Relaxed structures: HfGeSi4N8

A uniaxial stress strained HfGeSi4N8 along [001]. Positive strain is tensile. The atoms and the rest of the lattice relaxed, so that the only stress is the imposed one.

HfGeSi4N8 (I-4), +0.5% uniaxial strain along [001], relaxed in PBEsol (VASP):
{"group": "I-4", "cell": {"a": 6.727, "c": 6.632}, "sites": [["Ge", "2a", 0, 0, 0], ["Hf", "2d", 0, 0.5, 0.75], ["N", "8g", 0.0387, 0.7643, 0.1515], ["N", "8g", 0.0414, 0.7462, 0.5869], ["Si", "8g", 0.1079, 0.2476, 0.374]]}

HfGeSi4N8 (I-4), +1% uniaxial strain along [001], relaxed in PBEsol (VASP):
{"group": "I-4", "cell": {"a": 6.716, "c": 6.665}, "sites": [["Ge", "2a", 0, 0, 0], ["Hf", "2d", 0, 0.5, 0.75], ["N", "8g", 0.0387, 0.7649, 0.1524], ["N", "8g", 0.0414, 0.7455, 0.5862], ["Si", "8g", 0.1078, 0.2476, 0.374]]}

HfGeSi4N8 (I-4), +1.5% uniaxial strain along [001], relaxed in PBEsol (VASP):
{"group": "I-4", "cell": {"a": 6.705, "c": 6.698}, "sites": [["Ge", "2a", 0, 0, 0], ["Hf", "2d", 0, 0.5, 0.75], ["N", "8g", 0.0387, 0.7655, 0.1532], ["N", "8g", 0.0415, 0.7449, 0.5854], ["Si", "8g", 0.1078, 0.2476, 0.374]]}

HfGeSi4N8 (I-4), +1.5% uniaxial strain along [001], other dimensions held, relaxed in PBEsol (VASP):
{"group": "I-4", "cell": {"a": 6.738, "c": 6.698}, "sites": [["Ge", "2a", 0, 0, 0], ["Hf", "2d", 0, 0.5, 0.75], ["N", "8g", 0.0393, 0.7658, 0.1534], ["N", "8g", 0.042, 0.7445, 0.5852], ["Si", "8g", 0.1081, 0.2475, 0.3741]]}
